Hexagonal Ca2CoGe3 from first principles

The starting structure is that of Ca2PtGe3 (P6/mmm), with Pt replaced by Co.

VASP relaxed the atoms and the lattice in PBE, with PBE PAW potentials (Ca_pv, Co, Ge_d), a 520 eV cutoff, Gaussian smearing of 0.1 eV and 3×3×7 k-points along the computed cell's own vectors. The spins are collinear and spin–orbit coupling is left out, so no moment has an orbital part. An atom's moment is the part within a sphere round it, so the atoms' moments needn't add up to the cell's. In a test, such moments on V to Ni lay typically 0.2 to 0.4 μB from measured ordered moments. In a test, a search of spin orders like the one below ended with antiparallel spins for three in four known antiferromagnets, and with parallel ones for seven in eight ferromagnets.

Computing times, on virtual CPUs of a shared Intel Xeon server
Method | k-points | Work | Runs | Total CPU time
PBE (VASP) | 3×3×7 | 1 cell of 12 atoms, relaxed | 8 | 12 h
A total includes any relaxation, mostly from another method's geometry, and further runs for band edges, spin states, other properties or references, whose cells and meshes can differ.

A machine-learned potential finds that the relaxed structure, once disturbed, distorts and gains about 736 meV per atom or more. The PBE formation energy is against the pure elements, each relaxed by the same method, and has no fitted corrections. In a test on known compounds, such values lay typically 0.05 eV per atom from measured enthalpies, and over 0.18 in one case of ten.

The crystal is hexagonal, P6/mmm (No. 191), with a = 9.454 Å, c = 4.259 Å. These and the sites are of the conventional cell, and the computed one has 12 atoms.

Element | Site | Position | Spin moment in PBE (μB)
Ca | 1b | 0, 0, 1/2 | 0.02
Ca | 3f | 0, 1/2, 0 | −0.07
Co | 2c | 1/3, 2/3, 0 | 1.45
Ge | 6l | 0.1548, 0.3095, 0 | 0.00

Net spin moment of the 12-atom cell: PBE gives 2.66 μB
Formation energy: PBE gives 0.308 eV/atom
Volume: PBE gives 27.47 Å³ per atom

In PBE the state given has parallel spins, and no gap or one of under 0.1 eV. Its spins started with sizes of 2.5 μB on Co. The crystal was first relaxed from a start with parallel spins, and two other patterns of signs were then tried at that geometry. The first state is the one given. The nearest other had antiparallel spins that cancel, and lay within 1 meV per atom of Co of it, above or below. So small a difference leaves the true order open. The relaxation kept the symmetry of the atoms and their starting spins. Any distortions of under 0.02 Å were then averaged out.

As the formation energy is positive, the crystal is unstable against its elements in this method.